Relaxed structures: YAgSSe

Hydrostatic pressure was applied to YAgSSe. The atoms and the lattice relaxed at each pressure.

YAgSSe (P21), relaxed in AM05 (VASP):
{"group": "P2_1", "cell": {"a": 4.191, "b": 6.535, "c": 6.537, "beta": 91.26}, "sites": [["Ag", "2a", 0.0009, 0.0006, 0.2519], ["S", "2a", 0.2671, 0.795, 0.5492], ["Se", "2a", 0.2869, 0.1985, 0.9516], ["Y", "2a", 0.2128, 0.4935, 0.265]]}

YAgSSe (P21), at 2 GPa, relaxed in HSE06 (VASP):
{"group": "P2_1", "cell": {"a": 4.13, "b": 6.602, "c": 6.601, "beta": 91.21}, "sites": [["Ag", "2a", 0.0014, 0.0007, 0.2509], ["S", "2a", 0.2667, 0.7948, 0.5486], ["Se", "2a", 0.2858, 0.1987, 0.9512], ["Y", "2a", 0.2196, 0.4935, 0.2645]]}

YAgSSe (P21), at 2 GPa, relaxed in PBEsol (GPAW):
{"group": "P2_1", "cell": {"a": 4.119, "b": 6.465, "c": 6.462, "beta": 91.33}, "sites": [["Ag", "2a", 0.0017, 0.0003, 0.2516], ["S", "2a", 0.2792, 0.7933, 0.5478], ["Se", "2a", 0.2997, 0.2005, 0.9536], ["Y", "2a", 0.2011, 0.4935, 0.2645]]}

YAgSSe (P21), at 2 GPa, relaxed in r2SCAN (VASP):
{"group": "P2_1", "cell": {"a": 4.135, "b": 6.605, "c": 6.604, "beta": 91.12}, "sites": [["Ag", "2a", 0.0016, 0.0009, 0.2521], ["S", "2a", 0.2675, 0.7944, 0.5482], ["Se", "2a", 0.2851, 0.199, 0.9511], ["Y", "2a", 0.2198, 0.4933, 0.2644]]}

YAgSSe (P21), at 4 GPa, relaxed in HSE06 (VASP):
{"group": "P2_1", "cell": {"a": 4.082, "b": 6.55, "c": 6.547, "beta": 91.26}, "sites": [["Ag", "2a", 0.002, 0.0005, 0.2509], ["S", "2a", 0.2732, 0.7936, 0.5477], ["Se", "2a", 0.293, 0.1999, 0.9524], ["Y", "2a", 0.2124, 0.4935, 0.2642]]}

YAgSSe (P21), at 4 GPa, relaxed in PBEsol (GPAW):
{"group": "P2_1", "cell": {"a": 4.069, "b": 6.419, "c": 6.414, "beta": 91.34}, "sites": [["Ag", "2a", 0.0021, 0, 0.2515], ["S", "2a", 0.287, 0.7919, 0.5465], ["Se", "2a", 0.3077, 0.2021, 0.955], ["Y", "2a", 0.1927, 0.4936, 0.2641]]}

YAgSSe (P21), at 4 GPa, relaxed in r2SCAN (VASP):
{"group": "P2_1", "cell": {"a": 4.09, "b": 6.555, "c": 6.551, "beta": 91.18}, "sites": [["Ag", "2a", 0.0022, 0.0007, 0.252], ["S", "2a", 0.2736, 0.7934, 0.5474], ["Se", "2a", 0.2919, 0.2001, 0.9523], ["Y", "2a", 0.2129, 0.4933, 0.2641]]}

YAgSSe (P21), at 6 GPa, relaxed in HSE06 (VASP):
{"group": "P2_1", "cell": {"a": 4.038, "b": 6.504, "c": 6.498, "beta": 91.29}, "sites": [["Ag", "2a", 0.0025, 0.0004, 0.2509], ["S", "2a", 0.2797, 0.7924, 0.5468], ["Se", "2a", 0.2999, 0.2013, 0.9536], ["Y", "2a", 0.2051, 0.4935, 0.2639]]}

YAgSSe (P21), at 6 GPa, relaxed in PBEsol (GPAW):
{"group": "P2_1", "cell": {"a": 4.02, "b": 6.379, "c": 6.371, "beta": 91.34}, "sites": [["Ag", "2a", 0.0026, 0.9999, 0.2514], ["S", "2a", 0.2944, 0.7903, 0.545], ["Se", "2a", 0.3154, 0.2038, 0.9564], ["Y", "2a", 0.1844, 0.4935, 0.2637]]}

YAgSSe (P21), at 6 GPa, relaxed in r2SCAN (VASP):
{"group": "P2_1", "cell": {"a": 4.047, "b": 6.511, "c": 6.504, "beta": 91.21}, "sites": [["Ag", "2a", 0.0029, 0.0006, 0.252], ["S", "2a", 0.2798, 0.7922, 0.5466], ["Se", "2a", 0.2985, 0.2014, 0.9533], ["Y", "2a", 0.2059, 0.4933, 0.2638]]}

YAgSSe (P21), at 8 GPa, relaxed in HSE06 (VASP):
{"group": "P2_1", "cell": {"a": 3.995, "b": 6.462, "c": 6.455, "beta": 91.3}, "sites": [["Ag", "2a", 0.0031, 0.0003, 0.251], ["S", "2a", 0.2862, 0.7911, 0.5457], ["Se", "2a", 0.3066, 0.2027, 0.9548], ["Y", "2a", 0.1977, 0.4935, 0.2636]]}

YAgSSe (P21), at 8 GPa, relaxed in PBEsol (GPAW):
{"group": "P2_1", "cell": {"a": 3.974, "b": 6.341, "c": 6.334, "beta": 91.3}, "sites": [["Ag", "2a", 0.0029, 0.9997, 0.2515], ["S", "2a", 0.3019, 0.7887, 0.5435], ["Se", "2a", 0.3224, 0.2056, 0.9578], ["Y", "2a", 0.1762, 0.4935, 0.2632]]}

YAgSSe (P21), at 8 GPa, relaxed in r2SCAN (VASP):
{"group": "P2_1", "cell": {"a": 4.006, "b": 6.471, "c": 6.463, "beta": 91.23}, "sites": [["Ag", "2a", 0.0032, 0.0005, 0.2519], ["S", "2a", 0.2858, 0.7911, 0.5456], ["Se", "2a", 0.3048, 0.2027, 0.9544], ["Y", "2a", 0.199, 0.4933, 0.2635]]}

YAgSSe (P21), at 8 GPa, relaxed in AM05 (VASP):
{"group": "P2_1", "cell": {"a": 3.984, "b": 6.35, "c": 6.343, "beta": 91.36}, "sites": [["Ag", "2a", 0.0027, 0.9998, 0.2516], ["S", "2a", 0.2982, 0.7892, 0.544], ["Se", "2a", 0.3196, 0.205, 0.9576], ["Y", "2a", 0.1789, 0.4936, 0.2632]]}
